Hf2I5Br (Amm2)

Hf2I5Br was modelled from Zr2I5Br (Amm2) by replacing Zr by Ti, then replacing Ti by Hf.

Structure relaxed by rev-vdW-DF2 in the program VASP.

Computing times, on virtual CPUs of a shared Intel Xeon server
Method | k-points | One run
rev-vdW-DF2 (VASP) | 6×6×6 | not given
r2SCAN+D3(BJ) (GPAW) | 6×6×6 | 4.1 min on 8 CPUs
TM (VASP) | 6×6×6 | not given
HSE06+D3(BJ) (VASP) | 3×3×3 | not given
HSEsol (VASP) | 3×3×3 | not given
One run is the wall time to compute the 8-atom cell from scratch, at fixed geometry with those k-points, plus any analysis of its bands, orbitals and charges, which differs between methods.

The formation energy's elemental references include the Br2 molecule and the I2 molecule.

data_Hf2I5Br
_symmetry_space_group_name_H-M 'Amm2'
_symmetry_Int_Tables_number 38
_cell_length_a 6.342
_cell_length_b 12.625
_cell_length_c 7.136
_cell_angle_alpha 90
_cell_angle_beta 90
_cell_angle_gamma 90
loop_
_atom_site_label
_atom_site_fract_x
_atom_site_fract_y
_atom_site_fract_z
Br1 0.5 0 0.6928
Hf1 0.2509 0 0.9983
I1 0 0 0.3333
I2 0 0.3368 0.3233
I3 0.5 0.1662 0.1649

Property | rev-vdW-DF2
Formation energy (eV/atom) | −1.263
Volume per atom (Å³) | 35.71

It has no band gap in rev-vdW-DF2.